Relaxed structures from a DFT study of W on Te's site in TeO2 (P41212)

They can include metastable forms and reference structures, such as a clean host or a free molecule. Learned potentials proposed many of the starting structures, and made any amorphous part.

A periodic cell (O64Te31W, charge +2), relaxed in r2SCAN:
96
Lattice="0 9.6885 -7.7035 9.6885 0 -7.7035 -9.6885 0 -7.7035" pbc="T T T"
O -0.98 9.218 -21.061
O 1.109 7.89 -19.719
Te -0.118 9.596 -19.353
O -0.785 8.444 -18.043
O 4.119 8.415 -17.893
Te -2.284 7.093 -17.37
Te 2.566 7.128 -17.339
O -3.614 5.525 -16.813
O 1.298 5.504 -16.824
O -1.116 6.6 -15.969
O -6.009 6.621 -15.871
O 3.723 6.596 -15.944
Te -4.722 4.982 -15.389
Te 0.178 5.027 -15.388
W 0.207 0.279 -15.193
O 6.58 8.533 -15.003
O -3.082 3.696 -14.911
O 1.868 3.816 -14.851
O -3.089 8.55 -14.897
O 1.772 8.564 -14.881
O -8.359 8.472 -14.798
O 0.769 1.435 -14.029
O -4.177 6.094 -13.97
O 0.655 6.184 -13.981
O 5.599 6.166 -14.006
Te 7.141 7.412 -13.606
Te -2.583 2.591 -13.471
Te -7.517 7.343 -13.45
Te -2.575 7.407 -13.485
Te 2.295 7.426 -13.476
Te 2.522 2.811 -13.406
O -6.128 4.202 -12.987
O -1.23 4.151 -12.95
O 3.723 4.316 -12.957
O -6.234 8.995 -13.019
O 3.622 9.006 -12.977
O -1.224 8.949 -12.924
O -3.721 3.136 -12.083
O -3.731 7.937 -12.099
O 6.17 8.076 -12.134
O 6.013 3.079 -12.015
O 1.31 3.237 -12.039
O 1.211 7.95 -12.014
Te -4.99 4.773 -11.615
Te -5.061 9.521 -11.625
Te 4.748 9.556 -11.568
Te 9.521 4.595 -11.467
Te -0.126 4.748 -11.544
Te -0.12 9.488 -11.509
Te 4.824 4.732 -11.435
O -1.72 1.188 -11.151
O 3.081 1.183 -11.062
O -6.618 6.013 -11.089
O -6.57 1.143 -11.013
O 7.905 5.889 -11.018
O -1.725 6.027 -11.041
O 3.147 5.968 -10.998
O -5.503 3.629 -10.156
O -0.627 3.571 -10.155
O 4.242 8.378 -10.187
O 9.02 3.417 -10.07
O 4.213 3.566 -10.11
O -0.606 8.409 -10.031
Te -2.233 2.276 -9.674
Te -6.994 2.399 -9.686
Te 7.352 2.101 -9.59
Te 2.539 2.269 -9.624
Te 2.606 7.129 -9.631
Te -2.261 7.152 -9.625
O -3.54 0.678 -9.153
O 5.967 0.65 -9.204
O 1.272 0.659 -9.146
O -3.545 5.519 -9.141
O 1.251 5.574 -9.086
O -8.524 0.683 -8.898
O -1.124 1.736 -8.255
O 3.649 1.735 -8.192
O -5.974 1.78 -8.243
O -1.198 6.604 -8.158
O 8.353 1.194 -8.145
Te 0.157 0.145 -7.711
Te 4.917 0.136 -7.703
Te -4.662 0.157 -7.732
Te -4.649 5.017 -7.716
Te 0.134 4.97 -7.698
O -3.07 3.711 -7.162
O 1.725 3.689 -7.193
O -4.188 1.285 -6.304
O 0.669 1.273 -6.292
O 5.527 1.26 -6.325
O 0.626 6.045 -6.219
Te -2.561 2.557 -5.759
Te 2.265 2.551 -5.791
O -1.251 4.089 -5.22
O 1.188 3.058 -4.333
O -1.803 1.042 -3.318

A periodic cell (O32Te15W, charge +2), relaxed in r2SCAN:
48
Lattice="-9.6885 0 0 0 -9.6885 0 -4.8443 -4.8443 7.7035" pbc="T T T"
W -9.501 -9.377 0.299
O -3.185 -1.136 0.431
O -3.098 -6.013 0.498
O -7.832 -5.828 0.557
O -8.283 -1.131 0.631
O -4.244 -8.405 1.388
O -8.941 -8.175 1.431
O -4.105 -3.569 1.356
O -9.114 -3.531 1.424
Te -2.615 -2.321 1.768
Te -2.612 -7.144 1.927
Te -7.498 -2.334 1.933
O -10.592 -10.155 2.03
Te -7.168 -6.862 1.977
O -6.133 -10.469 2.409
O -10.918 -5.623 2.428
O -5.941 -5.365 2.43
O -3.555 -11.392 3.272
O -8.497 -11.477 3.421
O -3.707 -6.607 3.366
O -8.322 -6.429 3.388
Te -9.778 -9.801 3.768
Te -5.035 -9.938 3.863
Te -9.861 -5.023 3.866
Te -4.902 -5.006 3.988
O -11.463 -8.649 4.295
O -6.608 -8.607 4.35
O -6.621 -3.831 4.413
O -11.585 -3.899 4.462
O -10.434 -11.053 5.016
O -5.503 -11.145 5.249
O -10.285 -6.28 5.2
O -5.473 -6.185 5.33
Te -11.949 -12.214 5.682
Te -11.946 -7.473 5.712
Te -7.147 -7.458 5.74
Te -7.163 -12.431 5.828
O -8.505 -9.064 6.187
O -13.336 -8.979 6.25
O -8.57 -4.183 6.209
O -13.393 -13.796 6.566
O -10.877 -12.728 7.141
O -10.895 -8.001 7.19
O -6.122 -8.044 7.224
O -6.195 -13.344 7.291
Te -9.643 -14.377 7.692
Te -9.544 -9.569 7.664
Te -14.391 -9.546 7.702

A periodic cell (O64Te31W, charge +2), relaxed in r2SCAN:
96
Lattice="0 9.6885 -7.7035 9.6885 0 -7.7035 -9.6885 0 -7.7035" pbc="T T T"
O -0.956 9.215 -21.08
O 1.115 7.892 -19.711
Te -0.115 9.58 -19.351
O -0.815 8.426 -18.069
O 4.114 8.394 -17.909
Te -2.301 7.074 -17.379
Te 2.563 7.12 -17.346
O -3.649 5.517 -16.814
O 1.286 5.487 -16.83
O -1.13 6.586 -15.985
O 3.712 6.588 -15.946
O -6.033 6.627 -15.845
Te -4.743 4.971 -15.375
Te 0.177 5.028 -15.383
W 0.192 0.281 -15.164
O 6.573 8.528 -15.006
O -3.098 3.707 -14.893
O -3.091 8.547 -14.903
O 1.785 8.594 -14.87
O 1.874 3.852 -14.824
O -8.345 8.485 -14.784
O 0.76 1.468 -14.034
O -4.196 6.088 -13.961
O 0.64 6.219 -14.002
O 5.581 6.171 -14.006
Te 7.126 7.393 -13.621
Te -2.587 2.588 -13.466
Te -2.584 7.399 -13.496
Te 2.295 7.429 -13.485
Te 2.522 2.812 -13.4
Te -7.521 7.342 -13.45
O -6.113 4.19 -12.998
O -6.225 8.988 -13.029
O 3.632 8.994 -12.976
O -1.211 4.13 -12.948
O 3.748 4.295 -12.949
O -1.217 8.934 -12.944
O -3.715 3.132 -12.068
O -3.717 7.945 -12.101
O 6.177 8.079 -12.145
O 6.045 3.063 -11.981
O 1.33 3.242 -12.017
O 1.221 7.952 -12.014
Te -4.998 4.765 -11.613
Te -5.064 9.521 -11.628
Te 4.75 9.542 -11.561
Te 9.519 4.581 -11.452
Te -0.13 4.747 -11.534
Te -0.122 9.47 -11.516
Te 4.824 4.722 -11.414
O -1.722 1.19 -11.159
O 3.069 1.164 -11.064
O -6.628 5.996 -11.093
O -6.577 1.115 -11.001
O 3.149 5.938 -10.97
O 7.882 5.851 -11.015
O -1.75 5.991 -11.036
O -5.523 3.608 -10.164
O 4.255 8.345 -10.193
O 9.019 3.388 -10.072
O 4.214 3.53 -10.112
O -0.619 3.567 -10.144
O -0.621 8.36 -10.063
Te -2.229 2.276 -9.681
Te -7.004 2.381 -9.688
Te 7.344 2.075 -9.588
Te 2.53 2.259 -9.632
Te -2.274 7.141 -9.631
Te 2.604 7.126 -9.62
O 5.936 0.649 -9.208
O -3.55 0.684 -9.156
O 1.255 0.65 -9.152
O -3.561 5.495 -9.132
O 1.235 5.578 -9.076
O -8.568 0.658 -8.896
O -1.13 1.725 -8.259
O 3.622 1.718 -8.184
O -5.991 1.769 -8.236
O -1.221 6.608 -8.152
O 8.326 1.163 -8.129
Te 0.149 0.143 -7.707
Te 4.904 0.131 -7.695
Te -4.664 0.152 -7.731
Te -4.663 5 -7.709
Te 0.127 4.966 -7.686
O 1.72 3.696 -7.185
O -3.081 3.717 -7.132
O -4.198 1.284 -6.301
O 0.657 1.288 -6.299
O 5.519 1.256 -6.322
O 0.615 6.051 -6.213
Te 2.262 2.543 -5.792
Te -2.555 2.551 -5.747
O -1.231 4.062 -5.222
O 1.212 3.057 -4.317
O -1.82 1.007 -3.308

A periodic cell (O64Te31W), relaxed in r2SCAN:
96
Lattice="0 9.6885 -7.7035 9.6885 0 -7.7035 -9.6885 0 -7.7035" pbc="T T T"
O 1.091 7.888 -19.819
Te -0.393 9.409 -19.362
Te 4.69 9.554 -19.251
O -1.721 6.037 -18.773
O 4.172 8.441 -17.821
O -0.669 8.423 -17.717
Te -2.251 7.141 -17.333
Te 2.57 7.147 -17.307
O -3.597 5.497 -16.841
O 1.275 5.536 -16.812
O -1.179 6.544 -15.897
O 3.683 6.608 -15.875
W 0.337 0.313 -15.359
Te -4.71 4.976 -15.418
Te 0.155 4.99 -15.401
O 8.802 8.838 -14.992
O -3.096 3.655 -14.914
O 1.781 3.708 -14.855
O -3.104 8.544 -14.894
O 1.748 8.526 -14.874
O -7.921 8.685 -14.897
O 6.279 8.448 -14.834
O -4.172 6.101 -14.005
O 0.663 6.118 -13.983
O 0.68 1.311 -13.914
O 5.633 6.022 -13.931
Te -2.585 2.566 -13.467
Te -7.456 7.442 -13.516
Te -2.573 7.406 -13.482
Te 2.288 7.393 -13.477
Te 7.095 7.437 -13.498
Te 2.394 2.698 -13.39
O -1.244 4.133 -12.993
O 3.651 4.235 -12.973
O -1.266 8.985 -12.969
O 3.576 8.991 -12.967
O -6.136 4.185 -12.946
O -6.145 9.037 -12.941
O -3.694 3.132 -12.064
O 6.017 3.118 -12.058
O -3.707 7.945 -12.075
O 1.248 3.232 -12.008
O 1.174 7.918 -12.048
O 5.996 7.917 -12.032
Te -0.184 4.73 -11.551
Te 4.699 9.539 -11.555
Te -5.007 4.731 -11.549
Te 4.769 4.75 -11.509
Te -0.14 9.496 -11.547
O -1.917 1.123 -11.083
O -6.551 1.2 -11.111
O -1.842 5.988 -11.103
O 3.135 6.026 -11.065
O 3.141 1.207 -11.024
O -6.588 6.021 -11.023
O -0.717 3.557 -10.181
O 9.016 3.586 -10.157
O -0.671 8.335 -10.168
O -5.543 3.587 -10.13
O 4.175 3.623 -10.144
O 4.127 8.449 -10.128
Te -7.108 2.29 -9.684
Te -2.287 7.116 -9.655
Te 7.453 2.23 -9.6
Te -2.324 2.262 -9.642
Te 2.546 2.306 -9.615
Te 2.556 7.116 -9.644
O -3.647 5.523 -9.155
O 1.262 5.481 -9.181
O -3.616 0.675 -9.099
O 1.373 0.694 -9.039
O 6.16 0.678 -9.035
O -1.154 1.722 -8.263
O 8.687 1.669 -8.278
O -1.237 6.389 -8.293
O -6.068 1.7 -8.23
O 3.734 1.872 -8.212
O 3.665 6.582 -8.22
Te 0.149 4.95 -7.752
Te -4.718 0.131 -7.678
Te 0.161 0.157 -7.713
Te 4.912 0.2 -7.692
Te -4.687 4.987 -7.698
O -3.1 3.656 -7.227
O 1.774 3.706 -7.187
O 0.668 6.171 -6.408
O -4.193 1.284 -6.277
O 0.658 1.296 -6.287
O 5.495 1.26 -6.244
Te -2.566 2.569 -5.78
Te 2.276 2.56 -5.784
O -1.264 4.178 -5.289
O 1.154 3.09 -4.361
Te -0.138 4.701 -3.868
O -1.744 1.119 -3.327
O 1.25 0.579 -1.551

A periodic cell (O32Te15W), relaxed in r2SCAN:
48
Lattice="-9.6885 0 0 0 -9.6885 0 -4.8443 -4.8443 7.7035" pbc="T T T"
Te -4.753 -9.523 0.073
W -9.372 -9.387 0.082
Te -9.502 -4.737 0.066
Te -4.627 -4.699 0.056
O -3.053 -6.103 0.522
O -3.417 -1.303 0.589
O -7.941 -1.037 0.555
O -0.894 -0.82 0.644
O -7.856 -5.944 0.664
O -9.004 -3.527 1.426
O -4.138 -8.464 1.524
O -8.98 -8.355 1.47
O -3.98 -3.707 1.561
Te -2.55 -7.129 2.016
Te -2.56 -2.252 1.967
Te -7.448 -2.242 1.955
Te -7.256 -7.005 2.095
O -6.157 -10.322 2.515
O -10.912 -5.521 2.485
O -6.032 -5.49 2.576
O -8.567 -11.506 3.389
O -3.696 -11.428 3.399
O -3.661 -6.565 3.423
O -8.452 -6.534 3.464
Te -10.05 -9.974 3.803
Te -4.995 -9.823 3.908
Te -9.806 -4.972 3.91
Te -4.907 -4.94 4.021
O -11.552 -8.535 4.389
O -6.531 -8.427 4.398
O -6.583 -3.704 4.411
O -11.36 -3.577 4.351
O -5.547 -10.937 5.325
O -10.388 -6.085 5.304
O -5.435 -6.052 5.442
O -10.33 -10.922 5.472
Te -7.097 -12.289 5.845
Te -11.917 -12.202 5.807
Te -11.963 -7.437 5.848
Te -7.094 -7.416 5.877
O -13.196 -4.257 6.234
O -13.224 -9.055 6.353
O -8.355 -8.992 6.373
O -8.381 -4.164 6.419
O -5.852 -12.915 7.128
O -5.991 -8.109 7.224
O -10.797 -7.972 7.245
O -10.867 -12.761 7.27

A periodic cell (O32Te15W), relaxed in r2SCAN:
48
Lattice="-9.6885 0 0 0 -9.6885 0 -4.8443 -4.8443 7.7035" pbc="T T T"
Te -4.791 -9.482 0.039
W -9.423 -9.375 0.02
Te -9.537 -4.702 0.045
Te -4.665 -4.652 0.022
O -3.088 -6.057 0.49
O -3.436 -1.257 0.535
O -7.99 -1.022 0.488
O -7.873 -5.881 0.642
O -0.928 -0.777 0.692
O -8.999 -8.317 1.368
O -9.049 -3.491 1.407
O -4.162 -8.428 1.486
O -4.024 -3.655 1.512
Te -7.488 -2.201 1.914
Te -2.582 -2.195 1.926
Te -2.59 -7.078 1.99
Te -7.292 -6.966 2.067
O -6.215 -10.267 2.483
O -10.969 -5.466 2.457
O -6.079 -5.468 2.595
O -8.606 -11.465 3.349
O -3.751 -11.383 3.344
O -8.527 -6.524 3.407
O -3.708 -6.533 3.402
Te -10.099 -9.944 3.765
Te -5.028 -9.791 3.867
Te -9.844 -4.935 3.878
Te -4.936 -4.889 4.015
O -11.375 -3.527 4.327
O -11.597 -8.518 4.366
O -6.539 -8.351 4.381
O -6.619 -3.662 4.375
O -5.59 -10.9 5.287
O -10.429 -6.054 5.266
O -10.338 -10.877 5.447
O -5.436 -5.951 5.495
Te -7.145 -12.251 5.806
Te -11.943 -12.159 5.784
Te -12.006 -7.4 5.812
Te -7.136 -7.376 5.867
O -13.211 -4.177 6.196
O -13.277 -9.005 6.326
O -8.399 -8.937 6.326
O -8.446 -4.122 6.361
O -5.919 -12.908 7.089
O -6.046 -8.07 7.223
O -10.841 -7.932 7.211
O -10.9 -12.71 7.256

A periodic cell (O32Te15W, charge +1, atomic moments summing to 0.7 μB), relaxed in r2SCAN:
48
Lattice="-9.6885 0 0 0 -9.6885 0 -4.8443 -4.8443 7.7035" pbc="T T T"
W -9.393 -9.416 0.307
O -3.259 -1.247 0.417
O -3.021 -6.02 0.454
O -7.878 -5.937 0.492
O -8.261 -1.256 0.578
O -4.131 -8.418 1.344
O -4.055 -3.633 1.44
O -9.002 -3.628 1.462
O -8.984 -8.215 1.561
Te -2.578 -2.274 1.822
Te -2.538 -7.132 1.899
Te -7.226 -6.914 1.962
Te -7.435 -2.35 1.95
O -10.646 -10.276 2.217
O -5.951 -5.393 2.34
O -6.158 -10.356 2.354
O -10.916 -5.553 2.432
O -3.581 -11.336 3.272
O -3.68 -6.583 3.295
O -8.488 -11.478 3.383
O -8.314 -6.362 3.387
Te -9.734 -9.803 3.805
Te -5.02 -9.795 3.757
Te -9.825 -4.948 3.849
Te -4.891 -4.945 3.863
O -6.59 -3.677 4.191
O -11.402 -8.594 4.307
O -6.576 -8.488 4.332
O -11.542 -3.775 4.454
O -10.345 -10.986 5.153
O -5.506 -10.946 5.16
O -10.275 -6.19 5.197
O -5.453 -6.091 5.228
Te -7.048 -12.314 5.714
Te -11.908 -12.132 5.726
Te -11.886 -7.441 5.729
Te -7.071 -7.356 5.762
O -8.506 -4.131 6.141
O -13.237 -8.979 6.254
O -8.357 -8.981 6.266
O -13.428 -13.643 6.544
O -10.845 -12.699 7.171
O -10.808 -7.961 7.183
O -5.952 -7.911 7.195
Te -9.561 -14.343 7.618
O -6.22 -13.972 7.58
Te -9.453 -9.552 7.674
Te -14.349 -9.516 7.671

A periodic cell (O32Te15W, charge +2), relaxed in HSE06:
48
Lattice="-9.6885 0 0 0 -9.6885 0 -4.8443 -4.8443 7.7035" pbc="T T T"
Te -9.509 -4.727 0.008
Te -4.657 -4.655 0.002
O -3.163 -1.164 0.446
O -3.113 -6.004 0.515
O -8.465 -1.27 0.535
O -7.865 -5.943 0.563
O -8.963 -8.408 1.269
O -4.166 -8.419 1.405
O -4.114 -3.564 1.427
O -9.033 -3.655 1.488
Te -7.556 -2.309 1.921
Te -2.592 -2.256 1.863
Te -2.615 -7.09 1.959
Te -7.247 -6.947 2.013
O -10.822 -10.242 2.211
O -6.217 -10.399 2.444
O -10.999 -5.538 2.467
O -6.043 -5.482 2.54
O -3.623 -11.369 3.306
O -8.508 -6.576 3.329
O -8.582 -11.457 3.367
O -3.735 -6.586 3.39
Te -9.826 -9.751 3.726
Te -5.063 -9.906 3.851
Te -9.855 -5.011 3.852
Te -4.908 -4.979 3.978
O -11.43 -8.577 4.318
O -6.614 -3.733 4.328
O -6.52 -8.456 4.403
O -11.405 -3.646 4.37
O -10.313 -10.878 5.176
O -10.389 -6.147 5.241
O -5.561 -11.055 5.26
O -5.387 -5.957 5.512
Te -11.78 -12.083 5.694
Te -11.935 -7.459 5.748
Te -7.154 -12.397 5.776
Te -7.101 -7.435 5.85
O -8.493 -4.192 6.218
O -13.261 -9.014 6.303
O -8.406 -8.953 6.282
O -13.232 -4.116 6.415
O -10.78 -12.706 7.143
O -6.105 -13.299 7.155
O -10.848 -7.954 7.191
O -6.005 -8.008 7.262
Te -9.567 -14.353 7.697
W -14.279 -14.285 7.686

A periodic cell (O32Te15W, charge +1, net moment 1 μB), relaxed in HSE06:
48
Lattice="-9.6885 0 0 0 -9.6885 0 -4.8443 -4.8443 7.7035" pbc="T T T"
W -9.51 -9.373 0.025
Te -4.74 -4.642 0.014
O -1.168 -0.753 0
O -3.151 -6 0.469
O -8.161 -1.056 0.526
O -8.001 -6.074 0.568
O -9.077 -3.554 1.348
O -4.176 -8.488 1.352
O -4.158 -3.549 1.408
O -9.181 -8.482 1.546
Te -2.579 -7.095 1.874
Te -7.57 -2.24 1.882
Te -2.672 -2.096 1.92
Te -7.408 -7.057 2.028
O -6.178 -10.384 2.386
O -10.93 -5.591 2.426
O -6.148 -5.529 2.421
O -11.118 -10.368 2.671
O -8.63 -11.443 3.34
O -3.699 -6.596 3.269
O -3.768 -11.469 3.43
O -8.514 -6.541 3.452
Te -5.103 -9.832 3.807
Te -9.882 -9.838 3.949
Te -9.875 -4.993 3.851
Te -4.995 -5.043 3.851
O -6.735 -8.586 4.304
O -11.491 -3.653 4.273
O -11.396 -8.496 4.447
O -6.56 -3.768 4.436
O -5.505 -6.327 5.096
O -5.591 -10.932 5.245
O -10.452 -5.991 5.319
O -10.441 -11.004 5.352
Te -12.008 -12.233 5.656
Te -7.103 -7.433 5.741
Te -7.068 -12.27 5.786
Te -12.036 -7.431 5.828
O -8.588 -8.947 6.235
O -13.446 -4.236 6.187
O -13.253 -9.044 6.293
O -8.396 -4.176 6.341
O -10.982 -12.943 7.141
O -6.083 -8.212 7.083
O -5.897 -12.708 7.194
O -10.941 -7.886 7.279
Te -9.676 -14.296 7.607
Te -14.413 -9.583 7.677

A periodic cell (O32Te15W), relaxed in HSE06:
48
Lattice="-9.6885 0 0 0 -9.6885 0 -4.8443 -4.8443 7.7035" pbc="T T T"
W -9.477 -9.396 0.023
Te -4.769 -4.634 0.004
Te -4.706 -9.58 0.098
O -3.146 -5.989 0.475
O -8.113 -1.073 0.501
O -8.004 -6.089 0.57
O -9.063 -3.547 1.324
O -4.215 -3.543 1.386
O -9.123 -8.507 1.546
O -4.231 -8.394 1.462
Te -2.768 -1.94 1.775
Te -2.582 -7.076 1.888
Te -7.577 -2.245 1.884
Te -7.376 -7.068 2.022
O -6.166 -10.38 2.367
O -10.885 -5.6 2.432
O -6.118 -5.515 2.387
O -11.244 -10.161 2.608
O -8.705 -11.396 3.265
O -3.65 -6.514 3.298
O -3.833 -11.454 3.397
O -8.469 -6.536 3.442
Te -5.07 -9.904 3.816
Te -5.001 -5.022 3.841
Te -9.949 -9.783 3.876
Te -9.889 -4.986 3.886
O -6.784 -8.609 4.28
O -11.464 -3.722 4.322
O -11.443 -8.462 4.463
O -6.62 -3.793 4.453
O -5.526 -6.334 5.045
O -10.452 -10.987 5.272
O -5.643 -10.97 5.255
O -10.42 -6.059 5.32
Te -11.916 -12.27 5.719
Te -7.134 -7.458 5.698
Te -7.097 -12.329 5.838
Te -12.047 -7.384 5.843
O -8.623 -8.93 6.224
O -13.433 -4.289 6.187
O -13.253 -9.038 6.297
O -8.297 -4.263 6.503
O -6.095 -8.251 7.029
O -10.874 -12.908 7.144
O -5.872 -12.74 7.211
O -10.971 -7.874 7.295
Te -14.421 -9.58 7.666
O -5.942 -5.662 7.7

A periodic cell (O32Te15W, charge +2), relaxed in DD-RSH-CAM:
48
Lattice="-9.6885 0 0 0 -9.6885 0 -4.8443 -4.8443 7.7035" pbc="T T T"
Te -9.484 -4.707 0.006
Te -4.636 -4.634 0.001
O -3.174 -1.128 0.476
O -3.127 -5.963 0.554
O -7.87 -5.917 0.593
O -8.496 -1.249 0.564
O -8.978 -8.385 1.254
O -4.151 -8.383 1.371
O -4.11 -3.53 1.395
O -9.028 -3.636 1.464
Te -7.59 -2.288 1.915
Te -2.623 -2.23 1.862
Te -2.633 -7.06 1.958
Te -7.266 -6.919 2.02
O -10.849 -10.248 2.25
O -6.246 -10.415 2.473
O -11.017 -5.545 2.494
O -6.066 -5.496 2.569
O -8.61 -11.449 3.34
O -3.657 -11.363 3.281
O -8.528 -6.559 3.307
O -3.751 -6.567 3.361
Te -9.847 -9.767 3.729
Te -5.091 -9.934 3.851
Te -9.874 -5.03 3.852
Te -4.925 -5 3.975
O -11.411 -8.593 4.347
O -6.514 -8.489 4.428
O -6.607 -3.76 4.354
O -11.388 -3.666 4.393
O -10.326 -10.902 5.147
O -5.577 -11.084 5.231
O -10.396 -6.166 5.213
O -5.391 -5.983 5.475
Te -11.752 -12.101 5.688
Te -11.906 -7.476 5.749
Te -7.133 -12.432 5.78
Te -7.075 -7.466 5.852
O -8.474 -4.186 6.242
O -13.225 -8.999 6.336
O -8.372 -8.948 6.314
O -13.209 -4.131 6.43
O -6.084 -13.33 7.124
O -10.753 -12.712 7.114
O -10.807 -7.968 7.152
O -5.969 -8.02 7.232
W -14.259 -14.265 7.686
Te -9.546 -14.328 7.699

A periodic cell (O32Te15W, charge +1, net moment 1 μB), relaxed in DD-RSH-CAM:
48
Lattice="-9.6885 0 0 0 -9.6885 0 -4.8443 -4.8443 7.7035" pbc="T T T"
W -9.501 -9.364 0.03
Te -4.71 -4.626 0.015
O -1.134 -0.742 0
O -3.154 -5.965 0.505
O -8 -6.042 0.602
O -8.163 -1.039 0.55
O -4.189 -8.44 1.327
O -9.062 -3.54 1.327
O -4.152 -3.533 1.393
O -9.179 -8.453 1.524
Te -2.602 -7.067 1.881
Te -7.595 -2.221 1.882
Te -2.705 -2.079 1.908
Te -7.431 -7.036 2.037
O -6.221 -10.382 2.416
O -10.969 -5.604 2.458
O -6.173 -5.55 2.465
O -11.143 -10.383 2.674
O -8.669 -11.439 3.305
O -3.729 -6.589 3.252
O -3.8 -11.444 3.381
O -8.548 -6.532 3.425
Te -5.138 -9.845 3.806
Te -9.913 -9.868 3.934
Te -5.014 -5.072 3.858
Te -9.9 -5.022 3.853
O -6.719 -8.593 4.336
O -11.488 -3.678 4.297
O -11.385 -8.531 4.469
O -6.544 -3.795 4.464
O -5.52 -6.334 5.097
O -5.606 -10.958 5.211
O -10.459 -11.028 5.312
O -10.462 -6.023 5.294
Te -11.993 -12.26 5.655
Te -7.047 -12.29 5.78
Te -12.002 -7.462 5.831
Te -7.081 -7.455 5.758
O -13.411 -4.226 6.217
O -13.215 -9.041 6.326
O -8.536 -8.944 6.275
O -8.392 -4.156 6.353
O -10.96 -12.939 7.107
O -6.023 -8.208 7.055
O -5.884 -12.72 7.162
O -10.897 -7.904 7.246
Te -9.658 -14.254 7.605
Te -14.382 -9.564 7.677

A periodic cell (O32Te15W), relaxed in DD-RSH-CAM:
48
Lattice="-9.6885 0 0 0 -9.6885 0 -4.8443 -4.8443 7.7035" pbc="T T T"
W -9.47 -9.393 0.017
Te -4.75 -4.608 0.011
O -1.08 -0.81 0.001
Te -4.698 -9.537 0.085
O -3.16 -5.951 0.515
O -8.112 -1.059 0.526
O -8 -6.056 0.601
O -9.05 -3.532 1.304
O -4.237 -8.357 1.428
O -4.22 -3.513 1.37
O -9.117 -8.48 1.519
Te -2.792 -1.917 1.78
Te -2.608 -7.051 1.891
Te -7.601 -2.222 1.887
Te -7.397 -7.046 2.031
O -6.205 -10.385 2.401
O -6.138 -5.535 2.432
O -10.919 -5.613 2.46
O -11.255 -10.17 2.612
O -8.74 -11.384 3.234
O -3.68 -6.512 3.282
O -3.859 -11.426 3.372
O -8.499 -6.533 3.419
Te -5.101 -9.917 3.815
Te -9.973 -9.804 3.866
Te -5.022 -5.054 3.858
Te -9.907 -5.014 3.883
O -6.776 -8.614 4.311
O -11.448 -3.749 4.344
O -11.43 -8.497 4.486
O -6.603 -3.826 4.481
O -5.539 -6.35 5.048
O -10.468 -11.008 5.231
O -5.663 -10.996 5.221
O -10.435 -6.091 5.287
Te -11.893 -12.289 5.703
Te -7.112 -7.482 5.718
Te -7.072 -12.353 5.831
Te -12.024 -7.413 5.84
O -13.396 -4.281 6.209
O -13.218 -9.037 6.328
O -8.584 -8.927 6.262
O -8.289 -4.243 6.516
O -6.042 -8.255 7.004
O -10.842 -12.916 7.102
O -5.858 -12.75 7.179
O -10.939 -7.887 7.261
Te -14.39 -9.558 7.668

A periodic cell (O32Te15W, charge +1, net moment 1 μB), relaxed in DD-RSH-CAM:
48
Lattice="-9.6885 0 0 0 -9.6885 0 -4.8443 -4.8443 7.7035" pbc="T T T"
Te -4.717 -9.534 0.026
O -0.743 -1.138 0
Te -9.418 -4.818 0.096
O -3.061 -6.05 0.463
O -7.874 -1.04 0.54
O -8.094 -6.113 0.596
O -3.363 -1.174 0.645
O -8.999 -3.55 1.348
O -4.201 -8.366 1.377
O -4.099 -3.686 1.424
O -9.064 -8.56 1.493
Te -2.615 -7.161 1.873
Te -7.449 -2.198 1.925
Te -2.613 -2.231 1.943
Te -7.416 -7.148 2.049
O -10.869 -5.617 2.414
O -6.183 -5.613 2.389
O -6.111 -10.452 2.491
O -11.178 -10.364 2.605
O -8.636 -11.39 3.244
O -3.684 -6.541 3.236
O -3.748 -11.563 3.368
O -8.522 -6.642 3.406
Te -9.917 -9.862 3.843
Te -5.026 -5.073 3.769
Te -4.997 -9.98 3.897
Te -9.863 -5.052 3.853
O -6.602 -8.648 4.322
O -11.38 -3.708 4.278
O -6.594 -3.825 4.399
O -11.433 -8.576 4.452
O -5.538 -6.301 5.031
O -10.396 -11.019 5.238
O -10.447 -6.125 5.245
O -5.535 -11.068 5.283
Te -11.881 -12.278 5.665
Te -7.061 -12.439 5.822
Te -6.927 -7.553 5.793
Te -11.911 -7.444 5.82
O -13.302 -4.339 6.183
O -8.381 -9 6.307
O -13.284 -9.031 6.38
O -8.384 -4.214 6.375
O -10.891 -12.846 7.103
O -5.881 -13.006 7.154
O -10.809 -7.998 7.197
W -14.21 -14.344 7.687
Te -9.471 -9.554 7.688
